Relaxed structures: SrMgAuSi2

In SrMgAuSi2, every Sr atom was replaced by Ca or Ba. Each began in the structure of SrMgAuSi2, and the atoms and the lattice relaxed within its symmetry.

SrMgAuSi2 (I-4m2), relaxed in PBEsol (GPAW):
{"group": "I-4m2", "cell": {"a": 4.301, "c": 10.858}, "sites": [["Au", "2d", 0, 0.5, 0.75], ["Mg", "2c", 0, 0.5, 0.25], ["Si", "4e", 0, 0, 0.3913], ["Sr", "2a", 0, 0, 0]]}

SrMgAuSi2 (I-4m2), relaxed in LDA (VASP):
{"group": "I-4m2", "cell": {"a": 4.256, "c": 10.756}, "sites": [["Au", "2d", 0, 0.5, 0.75], ["Mg", "2c", 0, 0.5, 0.25], ["Si", "4e", 0, 0, 0.391], ["Sr", "2a", 0, 0, 0]]}

SrMgAuSi2 (I-4m2), relaxed in r2SCAN+rVV10 (VASP):
{"group": "I-4m2", "cell": {"a": 4.32, "c": 10.847}, "sites": [["Au", "2d", 0, 0.5, 0.75], ["Mg", "2c", 0, 0.5, 0.25], ["Si", "4e", 0, 0, 0.3913], ["Sr", "2a", 0, 0, 0]]}

SrMgAuSi2 (I-4m2), relaxed in r2SCAN-L (VASP):
{"group": "I-4m2", "cell": {"a": 4.336, "c": 10.916}, "sites": [["Au", "2d", 0, 0.5, 0.75], ["Mg", "2c", 0, 0.5, 0.25], ["Si", "4e", 0, 0, 0.3922], ["Sr", "2a", 0, 0, 0]]}

SrMgAuSi2 (I-4m2), relaxed in HSE06 (VASP):
{"group": "I-4m2", "cell": {"a": 4.332, "c": 10.902}, "sites": [["Au", "2d", 0, 0.5, 0.75], ["Mg", "2c", 0, 0.5, 0.25], ["Si", "4e", 0, 0, 0.3922], ["Sr", "2a", 0, 0, 0]]}

SrMgAuSi2 (I-4m2), relaxed in AM05 (SIESTA):
{"group": "I-4m2", "cell": {"a": 4.3, "c": 10.841}, "sites": [["Au", "2d", 0, 0.5, 0.75], ["Mg", "2c", 0, 0.5, 0.25], ["Si", "4e", 0, 0, 0.3914], ["Sr", "2a", 0, 0, 0]]}

CaMgAuSi2 (I-4m2), relaxed in PBEsol (GPAW):
{"group": "I-4m2", "cell": {"a": 4.181, "c": 10.89}, "sites": [["Au", "2d", 0, 0.5, 0.75], ["Ca", "2a", 0, 0, 0], ["Mg", "2c", 0, 0.5, 0.25], ["Si", "4e", 0, 0, 0.3942]]}

CaMgAuSi2 (I-4m2), relaxed in LDA (VASP):
{"group": "I-4m2", "cell": {"a": 4.131, "c": 10.793}, "sites": [["Au", "2d", 0, 0.5, 0.75], ["Ca", "2a", 0, 0, 0], ["Mg", "2c", 0, 0.5, 0.25], ["Si", "4e", 0, 0, 0.3941]]}

CaMgAuSi2 (I-4m2), relaxed in r2SCAN+rVV10 (VASP):
{"group": "I-4m2", "cell": {"a": 4.193, "c": 10.871}, "sites": [["Au", "2d", 0, 0.5, 0.75], ["Ca", "2a", 0, 0, 0], ["Mg", "2c", 0, 0.5, 0.25], ["Si", "4e", 0, 0, 0.3941]]}

CaMgAuSi2 (I-4m2), relaxed in r2SCAN-L (VASP):
{"group": "I-4m2", "cell": {"a": 4.202, "c": 10.935}, "sites": [["Au", "2d", 0, 0.5, 0.75], ["Ca", "2a", 0, 0, 0], ["Mg", "2c", 0, 0.5, 0.25], ["Si", "4e", 0, 0, 0.395]]}

CaMgAuSi2 (I-4m2), relaxed in AM05 (SIESTA):
{"group": "I-4m2", "cell": {"a": 4.185, "c": 10.847}, "sites": [["Au", "2d", 0, 0.5, 0.75], ["Ca", "2a", 0, 0, 0], ["Mg", "2c", 0, 0.5, 0.25], ["Si", "4e", 0, 0, 0.394]]}

BaMgAuSi2 (I-4m2), relaxed in PBEsol (GPAW):
{"group": "I-4m2", "cell": {"a": 4.45, "c": 10.827}, "sites": [["Au", "2d", 0, 0.5, 0.75], ["Ba", "2a", 0, 0, 0], ["Mg", "2c", 0, 0.5, 0.25], ["Si", "4e", 0, 0, 0.388]]}

BaMgAuSi2 (I-4m2), relaxed in LDA (VASP):
{"group": "I-4m2", "cell": {"a": 4.406, "c": 10.711}, "sites": [["Au", "2d", 0, 0.5, 0.75], ["Ba", "2a", 0, 0, 0], ["Mg", "2c", 0, 0.5, 0.25], ["Si", "4e", 0, 0, 0.3876]]}

BaMgAuSi2 (I-4m2), relaxed in r2SCAN+rVV10 (VASP):
{"group": "I-4m2", "cell": {"a": 4.48, "c": 10.818}, "sites": [["Au", "2d", 0, 0.5, 0.75], ["Ba", "2a", 0, 0, 0], ["Mg", "2c", 0, 0.5, 0.25], ["Si", "4e", 0, 0, 0.3879]]}

BaMgAuSi2 (I-4m2), relaxed in r2SCAN-L (VASP):
{"group": "I-4m2", "cell": {"a": 4.5, "c": 10.887}, "sites": [["Au", "2d", 0, 0.5, 0.75], ["Ba", "2a", 0, 0, 0], ["Mg", "2c", 0, 0.5, 0.25], ["Si", "4e", 0, 0, 0.3888]]}

BaMgAuSi2 (I-4m2), relaxed in HSE06 (VASP):
{"group": "I-4m2", "cell": {"a": 4.487, "c": 10.848}, "sites": [["Au", "2d", 0, 0.5, 0.75], ["Ba", "2a", 0, 0, 0], ["Mg", "2c", 0, 0.5, 0.25], ["Si", "4e", 0, 0, 0.3885]]}

BaMgAuSi2 (I-4m2), relaxed in AM05 (SIESTA):
{"group": "I-4m2", "cell": {"a": 4.444, "c": 10.804}, "sites": [["Au", "2d", 0, 0.5, 0.75], ["Ba", "2a", 0, 0, 0], ["Mg", "2c", 0, 0.5, 0.25], ["Si", "4e", 0, 0, 0.3881]]}

CaMgAuSi2 (I-4m2), held on the lattice of SrMgAuSi2, relaxed in r2SCAN (VASP):
{"group": "I-4m2", "cell": {"a": 4.335, "c": 10.871}, "sites": [["Au", "2d", 0, 0.5, 0.75], ["Ca", "2a", 0, 0, 0], ["Mg", "2c", 0, 0.5, 0.25], ["Si", "4e", 0, 0, 0.3926]]}

CaMgAuSi2 (I-4m2), held on the lattice of SrMgAuSi2, relaxed in PBEsol (GPAW):
{"group": "I-4m2", "cell": {"a": 4.301, "c": 10.858}, "sites": [["Au", "2d", 0, 0.5, 0.75], ["Ca", "2a", 0, 0, 0], ["Mg", "2c", 0, 0.5, 0.25], ["Si", "4e", 0, 0, 0.3926]]}

CaMgAuSi2 (I-4m2), held on the lattice of SrMgAuSi2, relaxed in LDA (VASP):
{"group": "I-4m2", "cell": {"a": 4.256, "c": 10.757}, "sites": [["Au", "2d", 0, 0.5, 0.75], ["Ca", "2a", 0, 0, 0], ["Mg", "2c", 0, 0.5, 0.25], ["Si", "4e", 0, 0, 0.3924]]}

CaMgAuSi2 (I-4m2), held on the lattice of SrMgAuSi2, relaxed in r2SCAN+rVV10 (VASP):
{"group": "I-4m2", "cell": {"a": 4.32, "c": 10.847}, "sites": [["Au", "2d", 0, 0.5, 0.75], ["Ca", "2a", 0, 0, 0], ["Mg", "2c", 0, 0.5, 0.25], ["Si", "4e", 0, 0, 0.3926]]}

CaMgAuSi2 (I-4m2), held on the lattice of SrMgAuSi2, relaxed in r2SCAN-L (VASP):
{"group": "I-4m2", "cell": {"a": 4.336, "c": 10.916}, "sites": [["Au", "2d", 0, 0.5, 0.75], ["Ca", "2a", 0, 0, 0], ["Mg", "2c", 0, 0.5, 0.25], ["Si", "4e", 0, 0, 0.3935]]}

CaMgAuSi2 (I-4m2), held on the lattice of SrMgAuSi2, relaxed in AM05 (SIESTA):
{"group": "I-4m2", "cell": {"a": 4.3, "c": 10.841}, "sites": [["Au", "2d", 0, 0.5, 0.75], ["Ca", "2a", 0, 0, 0], ["Mg", "2c", 0, 0.5, 0.25], ["Si", "4e", 0, 0, 0.3926]]}
